Relaxed structures: WMoSi2

One point defect at a time was put into WMoSi2: Si vacancy; Si-on-W antisite; Mo-on-W antisite. The perfect cell has 36 atoms. Its lattice was held, and the atoms relaxed.

WMoSi2 (P-6m2), relaxed in PBE (Quantum ESPRESSO):
{"group": "P-6m2", "cell": {"a": 3.137, "c": 7.034}, "sites": [["Mo", "1a", 0, 0, 0], ["Si", "2i", "2/3", "1/3", 0.2475], ["W", "1b", 0, 0, 0.5]]}

A neutral Si vacancy in WMoSi2 (P-6m2), 36-atom cell, relaxed in PBE (Quantum ESPRESSO):
{"group": "R3m", "cell": {"a": 9.41, "c": 21.103}, "sites": [["Mo", "9b", 0.1081, 0.2163, 0.0584], ["Mo", "9b", 0.1093, 0.5546, 0.388], ["Mo", "9b", 0.1108, 0.2217, 0.3881], ["Si", "3a", 0, 0, 0.1408], ["Si", "3a", 0, 0, 0.3059], ["Si", "3a", 0, 0, 0.4713], ["Si", "3a", 0, 0, 0.64], ["Si", "3a", 0, 0, 0.8007], ["Si", "18c", 0.001, 0.3333, 0.4715], ["Si", "18c", 0.0044, 0.3268, 0.9729], ["W", "9b", 0.1056, 0.2112, 0.8868], ["W", "9b", 0.1088, 0.5544, 0.8897], ["W", "9b", 0.1109, 0.2218, 0.5563]]}

A neutral Si-on-W antisite in WMoSi2 (P-6m2), 36-atom cell, relaxed in PBE (Quantum ESPRESSO):
36
Lattice="0 5.4331 7.0343 -4.7052 2.7166 -7.0343 -4.7052 -2.7166 7.0343" pbc="T T T"
Mo -4.748 2.73 -3.454
Si -6.294 1.805 -1.739
Si -3.168 1.821 -1.72
Si -4.742 4.542 -1.721
W -6.244 -0.014 0.047
W -3.23 0.014 0.045
W -4.746 2.726 0.032
W -1.663 2.814 0.048
W -3.135 5.446 0.043
Si -6.279 1.815 1.783
Si -3.167 1.821 1.808
Si -4.699 4.52 1.782
Mo -6.248 5.493 3.442
Mo -6.334 -0.003 3.511
Mo -3.165 -0.001 3.549
Mo -7.914 2.648 3.457
Mo -4.735 2.722 3.534
Mo -3.145 5.462 3.541
Mo -1.601 2.745 3.572
Si -7.506 4.333 5.129
Si -4.806 -0.757 5.252
Si -6.311 1.813 5.251
Si -3.16 1.793 5.302
Si -4.708 4.537 5.254
Si -1.637 4.549 5.319
Si -8.927 5.412 6.604
W -4.735 2.716 7.034
W -3.229 -0.07 7.07
W -1.615 2.725 7.082
Si -4.869 -1.024 8.791
Si -3.19 1.8 8.815
Si -7.953 4.566 8.837
Si -1.524 4.671 8.772
Si -6.243 1.858 8.874
Si -4.717 4.462 8.871
Mo -4.667 2.705 10.702

A neutral Mo-on-W antisite in WMoSi2 (P-6m2), 36-atom cell, relaxed in PBE (Quantum ESPRESSO):
{"group": "R3m", "cell": {"a": 9.41, "c": 21.103}, "sites": [["Mo", "3a", 0, 0, 0.1668], ["Mo", "3a", 0, 0, 0.4999], ["Mo", "3a", 0, 0, 0.8334], ["Mo", "3a", 0, 0, 0], ["Mo", "18c", 0, 0.3335, 0.5], ["Si", "9b", 0.2213, 0.1107, 0.0839], ["Si", "9b", 0.2215, 0.1108, 0.9161], ["Si", "9b", 0.222, 0.444, 0.0841], ["Si", "9b", 0.2221, 0.4443, 0.9159], ["Si", "9b", 0.2222, 0.1111, 0.7508], ["Si", "9b", 0.2222, 0.1111, 0.5824], ["W", "3a", 0, 0, 0.3334], ["W", "3a", 0, 0, 0.6666], ["W", "18c", 0.0003, 0.3336, 0.3333]]}
